BaScNiF7 (C2/c)

The starting structure is that of BaCuInF7 (C2/c), with Cu replaced by Ni, and In replaced by Sc.

VASP relaxed the atoms and the lattice in PBE+U, with PBE PAW potentials (F, Sc_sv, Ni_pv, Ba_sv_GW), a 520 eV cutoff, Gaussian smearing of 0.05 eV, U = 6.2 eV on Ni d and 4×4×4 k-points along the computed cell's own vectors. r2SCAN was run once at that geometry, with no U, from the same starting spins. The spins are collinear and spin–orbit coupling is left out, so no moment has an orbital part. An atom's moment is the part within a sphere round it, so the atoms' moments needn't add up to the cell's. In a test, such moments on V to Ni lay typically 0.2 to 0.4 μB from measured ordered moments. In a test, a search of spin orders like the one below ended with antiparallel spins for three in four known antiferromagnets, and with parallel ones for seven in eight ferromagnets.

Computing times, on virtual CPUs of a shared Intel Xeon server
Method | k-points | Work | Runs | Total CPU time
PBE+U (VASP) | 4×4×4 | 1 cell of 20 atoms, relaxed | 4 | 4.2 h
r2SCAN (VASP) | 4×4×4 | 1 cell of 20 atoms, fixed geometry | 1 | 2.3 h
A total includes any relaxation, mostly from another method's geometry, and further runs for band edges, spin states, other properties or references, whose cells and meshes can differ.

The PBE+U formation energy is against the pure elements, each relaxed by the same method but with no U on Ni. It includes the fitted corrections of Wang et al. (2021) that the Materials Project uses: −0.462 eV for each F and −2.541 eV for each Ni. In a test on known compounds, such values lay typically 0.05 eV per atom from measured enthalpies, and over 0.18 in one case of ten. It doesn't show whether the crystal is stable against other compounds.

Property | Method and value
Net spin moment of the 20-atom cell | PBE+U gives 4.00 μB, r2SCAN gives 4.00 μB
Formation energy | PBE+U gives −3.638 eV/atom
Volume | PBE+U gives 14.36 Å³ per atom

In PBE+U the state given has parallel spins, and a gap at the computed k-points. Its spins started with sizes of 3 μB on Ni. The crystal was first relaxed from a start with parallel spins, and one other pattern of signs was then tried at that geometry. The first state is the one given. The other had antiparallel spins that cancel, and lay within 1 meV per atom of Ni of it, above or below. So small a difference leaves the true order open. The relaxation kept the symmetry of the atoms and their starting spins. Any distortions of under 0.02 Å were then averaged out.

The crystal is monoclinic, C2/c (No. 15), with a = 9.624 Å, b = 9.627 Å, c = 7.756 Å, β = 126.9°. These and the sites are of the conventional cell, and the computed one has 20 atoms.

Element | Site | Position | Spin moment in PBE+U (μB) | Spin moment in r2SCAN (μB)
F | 8f | 0.2151, 0.1211, 0.1780 | 0.02 | 0.03
F | 4e | 0, 0.1070, 3/4 | 0.02 | 0.04
F | 8f | 0.1103, 0.3894, 0.0050 | 0.02 | 0.03
F | 8f | 0.1407, 0.1476, 0.4974 | 0.00 | 0.00
Sc | 4a | 0, 0, 0 | 0.00 | 0.00
Ni | 4c | 1/4, 1/4, 0 | 1.84 | 1.77
Ba | 4e | 0, 0.3861, 1/4 | 0.00 | 0.00